Ti3Si2Ge4 (C2)

Ti3Si2Ge4 was derived from TiSi2 (P6222) by replacing 66.7% of the Si by Ge in an ordered pattern.

Method
The geometry is from r2SCAN (our DFT code, 500 eV cutoff) under symmetry constraints. Values from the hybrid HSE06 (our DFT code), PBEsol (our DFT code) and the machine-learned potential PET-MAD-S 1.6 follow a separate relaxation.

Computing times, on virtual CPUs of a shared AMD EPYC server
Method | k-points | One run
r2SCAN (our DFT code) | 9×9×5 | 2.5 min on 1 CPU
r2SCAN (VASP) | 9×9×5 | not given
PBEsol (our DFT code) | 9×9×5 | 88 s on 1 CPU
r2SCAN-L (VASP) | 9×9×5 | not given
r2SCAN (our DFT code, second run) | 9×9×5 | 88 s on 1 CPU
HSE06 (our DFT code) | 9×9×5 | 84 s on 8 CPUs
HISS (our DFT code) | 9×9×5 | 95 s on 8 CPUs
PET-MAD-S 1.6 | n/a | under 1 s on 1 CPU
One run is the wall time to compute the 9-atom cell from scratch, at fixed geometry with those k-points, plus any analysis of its bands, orbitals and charges, which differs between methods.

HSE06 tends to make a metal's bands too wide and its moments too large, so a GGA is often nearer to measurement. The density of states is a broadened average over interpolated bands, and can be 20% or more from the value at the Fermi level itself.

Properties
Property | Method and value
Formation energy (eV/atom) | r2SCAN gives −0.408, HSE06 gives −0.448, PBEsol gives −0.544, PET-MAD-S 1.6 gives −0.408
Volume per atom (Å³) | r2SCAN gives 15.18, HSE06 gives 15.03, PBEsol gives 14.92, PET-MAD-S 1.6 gives 15.15
Bulk modulus (GPa) | PET-MAD-S 1.6 gives 114
Density of states within 0.4 eV of E_F (states/eV per atom) | r2SCAN gives 0.41, HSE06 gives 0.33, PBEsol gives 0.44

It has no band gap in r2SCAN, and the states at the Fermi level are mainly Ti d. It has none in HSE06 or HISS either.

Stability
At 0 K, PET-MAD-S 1.6 finds no imaginary vibration in a supercell of 72 atoms. Its r2SCAN energy of mixing from TiSi2 and TiGe2 in the P6222 structure is +21 meV/atom.

Structure
{"space_group": "C2 (No. 5)", "abc_angstrom": [4.845, 8.399, 6.716], "angles": [90, 90.03, 90], "sites": [["Ge", "2a", 0, 0.8366, 0], ["Si", "4c", 0.2545, 0.4178, 0.6676], ["Ge", "4c", 0.2499, 0.08, 0.6627], ["Ge", "2a", 0, 0.1658, 0], ["Ti", "2a", 0, 0.499, 0], ["Ti", "4c", 0.249, 0.2514, 0.3354]]}